Relaxed structures: Pt5Ni3

In Pt5Ni3, the spins of the Ni atoms were started parallel, alternating in sign from one plane of Ni to the next, or absent. Indices refer to the conventional cell of the ordered crystal (P4/mmm). On the cubic axes of the simpler crystal in which Ni and Pt aren't told apart, (110) is of the type {100}. The atoms, the lattice and the sizes of the moments relaxed in each state.

Pt5Ni3 (P4/mmm), spins ferromagnetic, relaxed in PBEsol (VASP):
{"group": "P4/mmm", "cell": {"a": 2.709, "c": 14.585}, "sites": [["Ni", "1a", 0, 0, 0], ["Ni", "2h", 0.5, 0.5, 0.3794], ["Pt", "1b", 0, 0, 0.5], ["Pt", "2g", 0, 0, 0.2598], ["Pt", "2h", 0.5, 0.5, 0.1193]]}

Pt5Ni3 (P4/mmm), spins alternating (110) planes, relaxed in PBEsol (VASP):
{"group": "P4/mmm", "cell": {"a": 2.712, "c": 14.474}, "sites": [["Ni", "1a", 0, 0, 0], ["Ni", "2h", 0.5, 0.5, 0.3798], ["Pt", "1b", 0, 0, 0.5], ["Pt", "2g", 0, 0, 0.2599], ["Pt", "2h", 0.5, 0.5, 0.1196]]}

Pt5Ni3 (P4/mmm), no spin, relaxed in PBEsol (VASP):
{"group": "P4/mmm", "cell": {"a": 2.713, "c": 14.459}, "sites": [["Ni", "1a", 0, 0, 0], ["Ni", "2h", 0.5, 0.5, 0.3796], ["Pt", "1b", 0, 0, 0.5], ["Pt", "2g", 0, 0, 0.2598], ["Pt", "2h", 0.5, 0.5, 0.1195]]}
